Relaxed structures: Zn5STe4

In Zn5STe4, every Zn atom was replaced by Mg, Cd or Hg. Each began in the structure of Zn5STe4, and the atoms and the lattice relaxed within its symmetry.

Mg5STe4 (R3m), relaxed in r2SCAN (VASP):
{"group": "R3m", "cell": {"a": 4.45, "c": 54.762}, "sites": [["Mg", "3a", 0, 0, 0.2028], ["Mg", "3a", 0, 0, 0.3971], ["Mg", "3a", 0, 0, 0.6054], ["Mg", "3a", 0, 0, 0.7999], ["Mg", "3a", 0, 0, 0.994], ["S", "3a", 0, 0, 0.9495], ["Te", "3a", 0, 0, 0.1518], ["Te", "3a", 0, 0, 0.3461], ["Te", "3a", 0, 0, 0.5545], ["Te", "3a", 0, 0, 0.7489]]}

Hg5STe4 (R3m), relaxed in LDA (SIESTA):
{"group": "R3m", "cell": {"a": 4.484, "c": 54.805}, "sites": [["Hg", "3a", 0, 0, 0.2025], ["Hg", "3a", 0, 0, 0.3973], ["Hg", "3a", 0, 0, 0.6055], ["Hg", "3a", 0, 0, 0.7999], ["Hg", "3a", 0, 0, 0.9947], ["S", "3a", 0, 0, 0.9487], ["Te", "3a", 0, 0, 0.1516], ["Te", "3a", 0, 0, 0.3466], ["Te", "3a", 0, 0, 0.554], ["Te", "3a", 0, 0, 0.7491]]}
